Relaxed structures: GeO2

Biaxial strain was applied to GeO2 in the (001) plane. Positive strain is tensile. The atoms and the rest of the lattice relaxed, so that the only stress is the imposed one.

GeO2 (P42/mnm), -0.75% biaxial strain in the (001) plane, relaxed in PBEsol (Quantum ESPRESSO):
{"group": "P4_2/mnm", "cell": {"a": 4.397, "c": 2.9}, "sites": [["Ge", "2a", 0, 0, 0], ["O", "4f", 0.1942, 0.8058, 0.5]]}

GeO2 (P42/mnm), +0.75% biaxial strain in the (001) plane, relaxed in PBEsol (Quantum ESPRESSO):
{"group": "P4_2/mnm", "cell": {"a": 4.464, "c": 2.873}, "sites": [["Ge", "2a", 0, 0, 0], ["O", "4f", 0.1931, 0.8069, 0.5]]}
